Computed properties of Fe7Co (Cmmm)

The starting structure is that of Fe (Im-3m), with 1/8 of the Fe replaced by Co in one ordered arrangement.

How was it computed?
Structure relaxed by PBEsol in the program GPAW. Also run on that structure: r2SCAN (VASP). Relaxed separately: the machine-learned potential MACE-MPA-0 and PBE (VASP).

Computing times, on virtual CPUs of a shared server
Method | k-points | One run
PBEsol (GPAW) | 16×16×2 | 8.2 min on 8 CPUs
PBE (VASP) | 16×16×2 | not given
r2SCAN (VASP) | 16×16×2 | not given
MACE-MPA-0 | n/a | under 1 s on 1 CPU
One run is the wall time to compute the 8-atom cell from scratch, at fixed geometry with those k-points, plus any analysis of its bands, orbitals and charges, which differs between methods.

The density of states is a broadened average over interpolated bands, and can be 20% or more from the value at the Fermi level itself. The spins were started parallel, and another order may lie lower.

Where are the atoms?
Orthorhombic, Cmmm (No. 65), with a = 2.797 Å, b = 3.969 Å, c = 15.856 Å
Fe 4k (0, 0, 0.2492), 4l (0, 1/2, 0.3752), 4l (0, 1/2, 0.1242), 2a (0, 0, 0)
Co 2d (0, 0, 1/2)

What is known of its stability?
At 0 K, MACE-MPA-0 finds no imaginary vibration at the zone centre.

What does the calculation predict?
Property | PBEsol | MACE-MPA-0 | r2SCAN | PBE
Formation energy (eV/atom) | 0.006 | −0.005 | n/a | n/a
Spin moment per atom (μB) | 2.15 | n/a | 2.48 | 2.24
Volume per atom (Å³) | 11.00 | 11.82 | n/a | 11.42
Bulk modulus (GPa) | n/a | 210 | n/a | n/a
Density of states at E_F (states/eV per atom) | 0.94 | n/a | 0.55 | 0.89

It has no band gap in PBEsol, and the states at the Fermi level are mainly Fe d.